Relaxed structures: HfNbC2

In HfNbC2, one Hf atom in 8 was replaced by Zr or Ta. All runs used one cell of 32 atoms, in which the atoms and the lattice relaxed.

Zr substituting for Hf in HfNbC2 (P4/mmm), 1 in 8, relaxed in r2SCAN (VASP):
{"group": "I4/mmm", "cell": {"a": 9.118, "c": 9.105}, "sites": [["C", "4d", 0, 0.5, 0.25], ["C", "4e", 0, 0, 0.2517], ["C", "8f", 0.25, 0.25, 0.25], ["C", "8i", 0, 0.2518, 0], ["C", "8j", 0, 0.25, 0.5], ["Hf", "2b", 0, 0, 0.5], ["Hf", "4c", 0, 0.5, 0], ["Hf", "8h", 0.2498, 0.2498, 0.5], ["Nb", "16n", 0, 0.2501, 0.2499], ["Zr", "2a", 0, 0, 0]]}

Ta substituting for Hf in HfNbC2 (P4/mmm), 1 in 8, relaxed in r2SCAN (VASP):
{"group": "I4/mmm", "cell": {"a": 9.086, "c": 9.077}, "sites": [["C", "4d", 0, 0.5, 0.25], ["C", "4e", 0, 0, 0.2471], ["C", "8f", 0.25, 0.25, 0.25], ["C", "8i", 0, 0.2465, 0], ["C", "8j", 0, 0.2504, 0.5], ["Hf", "2b", 0, 0, 0.5], ["Hf", "4c", 0, 0.5, 0], ["Hf", "8h", 0.2496, 0.2496, 0], ["Nb", "16n", 0, 0.2494, 0.2501], ["Ta", "2a", 0, 0, 0]]}

Ta substituting for Hf in HfNbC2 (P4/mmm), 1 in 8, relaxed in PBEsol (GPAW):
{"group": "I4/mmm", "cell": {"a": 9.033, "c": 9.03}, "sites": [["C", "4d", 0, 0.5, 0.25], ["C", "4e", 0, 0, 0.2468], ["C", "8f", 0.25, 0.25, 0.25], ["C", "8i", 0, 0.2462, 0], ["C", "8j", 0, 0.2503, 0.5], ["Hf", "2b", 0, 0, 0.5], ["Hf", "4c", 0, 0.5, 0], ["Hf", "8h", 0.2496, 0.2496, 0], ["Nb", "16n", 0, 0.2495, 0.2501], ["Ta", "2a", 0, 0, 0]]}
